Relaxed structures: Pd2NiSn4

In Pd2NiSn4, every Sn atom was replaced by Ge or In. Each began in the structure of Pd2NiSn4, and the atoms and the lattice relaxed within its symmetry.

Pd2NiSn4 (R-3m), relaxed in HSE12s+SOC:
{"group": "R-3m", "cell": {"a": 4.191, "c": 27.62}, "sites": [["Ni", "3a", 0, 0, 0], ["Pd", "6c", 0, 0, 0.0941], ["Sn", "6c", 0, 0, 0.1993], ["Sn", "6c", 0, 0, 0.3741]]}

Pd2NiGe4 (R-3m), relaxed in HSE06:
{"group": "R-3m", "cell": {"a": 3.846, "c": 26.738}, "sites": [["Ge", "6c", 0, 0, 0.1949], ["Ge", "6c", 0, 0, 0.3711], ["Ni", "3a", 0, 0, 0], ["Pd", "6c", 0, 0, 0.0949]]}

Pd2NiGe4 (R-3m), relaxed in HSE12s+SOC:
{"group": "R-3m", "cell": {"a": 3.836, "c": 26.732}, "sites": [["Ge", "6c", 0, 0, 0.1947], ["Ge", "6c", 0, 0, 0.3709], ["Ni", "3a", 0, 0, 0], ["Pd", "6c", 0, 0, 0.0948]]}

Pd2NiIn4 (R-3m), relaxed in HSE06:
{"group": "R-3m", "cell": {"a": 4.103, "c": 29.256}, "sites": [["In", "6c", 0, 0, 0.1985], ["In", "6c", 0, 0, 0.3747], ["Ni", "3a", 0, 0, 0], ["Pd", "6c", 0, 0, 0.092]]}

Pd2NiIn4 (R-3m), relaxed in HSE12s+SOC:
{"group": "R-3m", "cell": {"a": 4.099, "c": 29.19}, "sites": [["In", "6c", 0, 0, 0.1985], ["In", "6c", 0, 0, 0.3747], ["Ni", "3a", 0, 0, 0], ["Pd", "6c", 0, 0, 0.0922]]}

Pd2NiIn4 (R-3m), held on the lattice of Pd2NiSn4, relaxed in r2SCAN:
{"group": "R-3m", "cell": {"a": 4.215, "c": 27.604}, "sites": [["In", "6c", 0, 0, 0.1991], ["In", "6c", 0, 0, 0.3751], ["Ni", "3a", 0, 0, 0], ["Pd", "6c", 0, 0, 0.0931]]}

Pd2NiIn4 (R-3m), held on the lattice of Pd2NiSn4, relaxed in PBEsol:
{"group": "R-3m", "cell": {"a": 4.196, "c": 27.395}, "sites": [["In", "6c", 0, 0, 0.1991], ["In", "6c", 0, 0, 0.3753], ["Ni", "3a", 0, 0, 0], ["Pd", "6c", 0, 0, 0.0931]]}

Pd2NiIn4 (R-3m), held on the lattice of Pd2NiSn4, relaxed in HSE06:
{"group": "R-3m", "cell": {"a": 4.2, "c": 27.641}, "sites": [["In", "6c", 0, 0, 0.199], ["In", "6c", 0, 0, 0.3749], ["Ni", "3a", 0, 0, 0], ["Pd", "6c", 0, 0, 0.0935]]}

Pd2NiIn4 (R-3m), held on the lattice of Pd2NiSn4, relaxed in HSE12s+SOC:
{"group": "R-3m", "cell": {"a": 4.191, "c": 27.62}, "sites": [["In", "6c", 0, 0, 0.1991], ["In", "6c", 0, 0, 0.3749], ["Ni", "3a", 0, 0, 0], ["Pd", "6c", 0, 0, 0.0937]]}
